Crystal record: SrCaPd2Cd4Si2 (C2)

This crystal was derived from CaPdGa2Si (Imm2) by replacing 50% of the Ca by Sr in an ordered pattern, then replacing Ga by Cd.

Our DFT code relaxed the cell in r2SCAN, with our DFT code's soft PAW datasets, plane waves to 500 eV, Gaussian smearing of 0.1 eV. A copy was also relaxed with the hybrid HSEsol (our DFT code), PBEsol (our DFT code) and the machine-learned potential PET-OMAD-S.

Computing times, on virtual CPUs of a shared AMD EPYC server
Method | k-points | One run
r2SCAN (our DFT code) | 6×5×6 | 3 min on 1 CPU
PBEsol (our DFT code) | 6×5×6 | 1.9 min on 1 CPU
r2SCAN+SOC (our DFT code) | 6×5×6 | 2.4 min on 4 CPUs
r2SCAN-L (VASP) | 6×5×6 | not given
HSEsol (our DFT code) | 6×5×6 | 2 min on 8 CPUs
PET-OMAD-S | n/a | under 1 s on 1 CPU
One run is the wall time to compute the 10-atom cell from scratch, at fixed geometry with those k-points, plus any analysis of its bands, orbitals and charges, which differs between methods.

HSEsol tends to make a metal's bands too wide and its moments too large, so a GGA is often nearer to measurement. HSEsol is HSE06's screened hybrid on PBEsol in place of PBE. The density of states is a broadened average over interpolated bands, and can be 20% or more from the value at the Fermi level itself.

The crystal is monoclinic, C2 (No. 5), with a = 6.169 Å, b = 11.462 Å, c = 6.172 Å, β = 91.3°. Its sites are Si 2b (0, 0.1153, 1/2), 2a (0, 0.6233, 0); Sr 2a (0, 0.0035, 0); Ca 2b (0, 0.5159, 1/2); Cd 2a (0, 0.3922, 0), 2b (0, 0.8885, 1/2), 4c (0.244, 0.2418, 0.252); Pd 4c (0.250, 0.2232, 0.748).

Property | Method and value
Formation energy (eV/atom) | r2SCAN gives −0.398, PBEsol gives −0.390, PET-OMAD-S gives −0.396
Volume per atom (Å³) | r2SCAN gives 21.82, HSEsol gives 21.21, PBEsol gives 21.11, PET-OMAD-S gives 21.05
Bulk modulus (GPa) | PET-OMAD-S gives 66
Density of states at E_F (states/eV per atom) | r2SCAN gives 0.47, HSEsol gives 0.39, PBEsol gives 0.51

It has no band gap in r2SCAN. It has none in HSEsol either. The hybrid HSE06 in our DFT code has no result, as it relaxes the crystal to another structure.

At 0 K, PET-OMAD-S finds no imaginary vibration at the zone centre.